Relaxed structures: MnPdTe

In MnPdTe, one Mn atom in 8 was replaced by V or Fe. All runs used one cell of 24 atoms, in which the atoms and the lattice relaxed.

V substituting for Mn in MnPdTe (R3m), 1 in 8, spin-polarized, relaxed in PBEsol:
{"group": "R3m", "cell": {"a": 8.807, "c": 21.496}, "sites": [["Mn", "3a", 0, 0, 0.4993], ["Mn", "9b", 0, 0.5, 0.9996], ["Mn", "9b", 0.1668, 0.3336, 0.8345], ["Pd", "3a", 0, 0, 0.374], ["Pd", "3a", 0, 0, 0.873], ["Pd", "9b", 0.0059, 0.503, 0.3768], ["Pd", "9b", 0.1679, 0.3359, 0.2076], ["Te", "3a", 0, 0, 0.2489], ["Te", "3a", 0, 0, 0.7501], ["Te", "9b", 0.0018, 0.5009, 0.7488], ["Te", "9b", 0.1675, 0.335, 0.5846], ["V", "3a", 0, 0, 0.9991]]}

Fe substituting for Mn in MnPdTe (R3m), 1 in 8, spin-polarized, relaxed in PBEsol:
{"group": "R3m", "cell": {"a": 8.723, "c": 21.764}, "sites": [["Fe", "3a", 0, 0, 0.9935], ["Mn", "3a", 0, 0, 0.5029], ["Mn", "9b", 0.0028, 0.5014, 0.0007], ["Mn", "9b", 0.1689, 0.3377, 0.8311], ["Pd", "3a", 0, 0, 0.3793], ["Pd", "3a", 0, 0, 0.8665], ["Pd", "9b", 0.0012, 0.5006, 0.8771], ["Pd", "9b", 0.1698, 0.3396, 0.7062], ["Te", "3a", 0, 0, 0.2554], ["Te", "3a", 0, 0, 0.7455], ["Te", "9b", 0.0021, 0.501, 0.7534], ["Te", "9b", 0.1709, 0.3417, 0.5838]]}
